Crystal record: Cd4O2SeS (I-4)

Cd4O2SeS was derived from Cd2OS (I-42d) by replacing 50% of the S by Se in an ordered pattern.

We optimised the atoms and lattice with plane-wave r2SCAN in VASP, keeping the symmetry. For comparison we relaxed it with the hybrid HSE06 (VASP) and PBEsol (VASP).

Computing times, on virtual CPUs of a shared Intel Xeon server
Method | k-points | One run
r2SCAN (VASP) | 6×6×6 | not given
PBEsol (VASP) | 6×6×6 | not given
TASK (GPAW) | 6×6×6 | 4.7 min on 6 CPUs
mTASK (VASP) | 6×6×6 | not given
r2SCANh (VASP) | 3×3×3 | not given
HSE06 (VASP) | 3×3×3 | not given
One run is the wall time to compute the 8-atom cell from scratch, at fixed geometry with those k-points, plus any analysis of its bands, orbitals and charges, which differs between methods. Semilocal runs correct the energies, forces and stresses of r2SCANh (VASP) and HSE06 (VASP) for a coarse k-mesh, and a single run's time leaves them out.

The formation energy's elemental references include the S8 molecule. The HSE06 k-mesh is coarse, which can put its gap about 0.05 eV off.

The crystal is tetragonal (I-4). Its primitive cell in JSON:
{"lattice_angstrom": [[-2.7807, 2.7807, 5.4559], [2.7807, -2.7807, 5.4559], [2.7807, 2.7807, -5.4559]], "species": ["O", "O", "Se", "S", "Cd", "Cd", "Cd", "Cd"], "fractional": [[0.75, 0.25, 0.5], [0.0, 0.0, 0.0], [0.25, 0.75, 0.5], [0.5, 0.5, 0.0], [0.6875, 0.6214, 0.5523], [0.3786, 0.9309, 0.0661], [0.0691, 0.1352, 0.4477], [0.8648, 0.3125, 0.9339]]}

Band gap (eV): r2SCAN gives 0.45, HSE06 gives 1.09, PBEsol gives 0.00
Formation energy (eV/atom): r2SCAN gives −0.939, HSE06 gives −0.845, PBEsol gives −0.771
Volume per atom (Å³): r2SCAN gives 21.09, HSE06 gives 21.15, PBEsol gives 20.70
Bulk modulus (GPa): r2SCAN gives 78, PBEsol gives 77
Harmonic-mean electron mass (m_e): r2SCAN gives 0.079, HSE06 gives 0.126

In r2SCAN the valence edge is mainly O p, Se p and S p; the conduction edge is mainly Cd s. mTASK in the program VASP disagrees on the band gap, giving 1.48 eV.

At 0 K, PBEsol finds no imaginary vibration at the zone centre.